Computed properties of Ti4ZrCu (P4/mmm)

Ti4ZrCu was modelled from Sc4ZrCu (P4/mmm) by replacing Sc by Ti.

We optimised the atoms and lattice with plane-wave r2SCAN in our DFT code, keeping the symmetry. For comparison we relaxed it with PBEsol (our DFT code).

Computing times, on virtual CPUs of a shared AMD EPYC server
Method | k-points | One run
r2SCAN (our DFT code) | 13×13×3 | 35 s on 1 CPU
PBEsol (our DFT code) | 13×13×3 | 26 s on 1 CPU
r2SCAN+SOC (our DFT code) | 13×13×3 | 61 s on 1 CPU
HSE06 (our DFT code) | 11×11×3 | 52 s on 4 CPUs
One run is the wall time to compute the 6-atom cell from scratch, at fixed geometry with those k-points, plus any analysis of its bands, orbitals and charges, which differs between methods.

The plasma energy is the unscreened one, from the bands' slopes on the Fermi surface, which was sampled on a fine grid of its own, and not on the k-mesh. It is not the plasmon's energy, which is shifted by transitions between bands. Among metals that have been measured, Drude fits to optical data mostly come within 10% of such values for simple and noble metals. They are up to about 40% lower for transition metals and their compounds, and lower still for strongly correlated ones. The mean over directions is a root mean square. The product ρλ of resistivity and mean free path follows from the Fermi surface alone, which was sampled on a fine grid of its own, and not on the k-mesh. It assumes one mean free path λ for all electrons, and gives neither ρ nor λ by itself. The smaller it is, the less resistivity a thin film's or wire's surfaces add. As a guide to real films it is rough: among metals that have been measured, fits to resistivity against thickness match it for some, and are larger for most, at times tenfold. The mean over directions is a harmonic one.

Property | r2SCAN | PBEsol
Formation energy (eV/atom) | −0.018 | −0.028
Volume per atom (Å³) | 17.24 | 16.68
Drude plasma energy (mean over directions), in eV | 3.18 | 3.52
Resistivity times mean free path, ρλ (mean over directions), in 10⁻¹⁶ Ω m² | 15.7 | 13.1

It has no band gap in r2SCAN. It has none in HSE06 either.

At 0 K, PBEsol finds an imaginary vibration in a supercell of 192 atoms, which may only come from too few k-points, though PBEsol in the program VASP finds no imaginary vibration at the zone centre.

Tetragonal, P4/mmm (No. 123), with a = 2.934 Å, c = 12.011 Å
Ti 2g (0, 0, 0.3568), 2h (1/2, 1/2, 0.1975)
Cu 1d (1/2, 1/2, 1/2)
Zr 1a (0, 0, 0)